Sn2PbSi3Ge6 (Cm)

This crystal was modelled from SnSiGe2 (Cm; itself made from SiGe by substitution) by replacing 33.3% of the Sn by Pb in an ordered pattern.

PBEsol: plane-wave DFT (GPAW), gave the structure
PET-OMAD-S: machine-learned potential, relaxed for itself

Computing times, on virtual CPUs of a shared server
Method | k-points | One run
PBEsol (GPAW) | 8×8×3 | 2.9 min on 8 CPUs
PET-OMAD-S | n/a | under 1 s on 1 CPU
One run is the wall time to compute the 12-atom cell from scratch, at fixed geometry with those k-points, plus any analysis of its bands, orbitals and charges, which differs between methods.

The density of states is a broadened average over interpolated bands, and can be 20% or more from the value at the Fermi level itself.

The crystal is monoclinic, Cm (No. 8), with a = 13.693 Å, b = 4.130 Å, c = 11.774 Å, β = 115.2°. Its sites are Si 2a (0.9972, 0, 0.9851), 2a (0.3337, 0, 0.6792), 2a (0.6637, 0, 0.8312); Ge 2a (0.5063, 0, 0.1034), 2a (0.8410, 0, 0.2968), 2a (0.1782, 0, 0.4767), 2a (0.4966, 0, 0.6457), 2a (0.8272, 0, 0.7925), 2a (0.1527, 0, 0.9369); Pb 2a (0.3321, 0, 0.1528); Sn 2a (0.6676, 0, 0.3342), 2a (0.0036, 0, 0.5153).

Property | PBEsol | PET-OMAD-S
Formation energy (eV/atom) | 0.112 | 0.109
Volume per atom (Å³) | 25.11 | 25.03
Bulk modulus (GPa) | n/a | 58
Density of states within 0.4 eV of E_F (states/eV per atom) | 0.08 | n/a

It has no band gap in PBEsol. The tight-binding model GFN1-xTB has no result, as it failed a test of convergence.

At 0 K, PET-OMAD-S finds no imaginary vibration in a supercell of 48 atoms. In PBEsol it is unstable against its elements.